Relaxed structures: VPtGa

One point defect at a time was put into VPtGa: Pt-on-Ga antisite; Pt vacancy. The perfect cell has 24 atoms. Its lattice was held, and the atoms relaxed.

A neutral Pt-on-Ga antisite in VPtGa (Cmcm), 24-atom cell, spin-polarized, relaxed in r2SCAN:
{"group": "Cmm2", "cell": {"a": 8.677, "b": 10.761, "c": 7.596}, "sites": [["Ga", "2b", 0, 0.5, 0.6623], ["Ga", "4c", 0.25, 0.25, 0.8331], ["Ga", "4d", 0.2467, 0.5, 0.1702], ["Ga", "4e", 0, 0.2494, 0.3335], ["Pt", "2a", 0, 0, 0.3172], ["Pt", "2a", 0, 0, 0.6637], ["Pt", "2b", 0, 0.5, 0.3365], ["Pt", "4c", 0.25, 0.25, 0.1665], ["Pt", "4d", 0.2403, 0.5, 0.8429], ["Pt", "4e", 0, 0.258, 0.6643], ["V", "4e", 0, 0.1216, 0.9864], ["V", "4e", 0, 0.3745, 0.004], ["V", "8f", 0.2419, 0.1217, 0.5046]]}

A neutral Pt-on-Ga antisite in VPtGa (Cmcm), 24-atom cell, spin-polarized, relaxed in PBEsol (doubtful):
{"group": "Cmm2", "cell": {"a": 8.639, "b": 10.529, "c": 7.521}, "sites": [["Ga", "2b", 0, 0.5, 0.664], ["Ga", "4c", 0.25, 0.25, 0.8343], ["Ga", "4d", 0.2464, 0.5, 0.1679], ["Ga", "4e", 0, 0.2494, 0.334], ["Pt", "2a", 0, 0, 0.3173], ["Pt", "2a", 0, 0, 0.663], ["Pt", "2b", 0, 0.5, 0.335], ["Pt", "4c", 0.25, 0.25, 0.1688], ["Pt", "4d", 0.242, 0.5, 0.84], ["Pt", "4e", 0, 0.2573, 0.6652], ["V", "4e", 0, 0.1217, 0.9891], ["V", "4e", 0, 0.3716, 0.0024], ["V", "8f", 0.2425, 0.1167, 0.5043]]}

A neutral Pt vacancy in VPtGa (Cmcm), 24-atom cell, spin-polarized, relaxed in r2SCAN:
{"group": "Cmm2", "cell": {"a": 8.677, "b": 10.761, "c": 7.596}, "sites": [["Ga", "2a", 0, 0, 0.3576], ["Ga", "2b", 0, 0.5, 0.3337], ["Ga", "4c", 0.25, 0.25, 0.1656], ["Ga", "4d", 0.2293, 0, 0.8172], ["Ga", "4e", 0, 0.253, 0.6704], ["Pt", "2b", 0, 0.5, 0.6717], ["Pt", "4c", 0.25, 0.25, 0.8322], ["Pt", "4d", 0.2483, 0, 0.1596], ["Pt", "4e", 0, 0.2441, 0.3406], ["V", "4e", 0, 0.1228, 0.0034], ["V", "4e", 0, 0.378, 0.0038], ["V", "8f", 0.2478, 0.3762, 0.4962]]}

A neutral Pt vacancy in VPtGa (Cmcm), 24-atom cell, spin-polarized, relaxed in PBEsol:
{"group": "Cmm2", "cell": {"a": 8.639, "b": 10.529, "c": 7.521}, "sites": [["Ga", "2a", 0, 0, 0.3833], ["Ga", "2b", 0, 0.5, 0.3368], ["Ga", "4c", 0.25, 0.25, 0.1638], ["Ga", "4d", 0.2149, 0, 0.8064], ["Ga", "4e", 0, 0.2492, 0.6694], ["Pt", "2b", 0, 0.5, 0.6787], ["Pt", "4c", 0.25, 0.25, 0.8302], ["Pt", "4d", 0.2466, 0, 0.1605], ["Pt", "4e", 0, 0.2435, 0.3371], ["V", "4e", 0, 0.1189, 0.0088], ["V", "4e", 0, 0.3877, 0.0046], ["V", "8f", 0.2443, 0.3784, 0.4933]]}
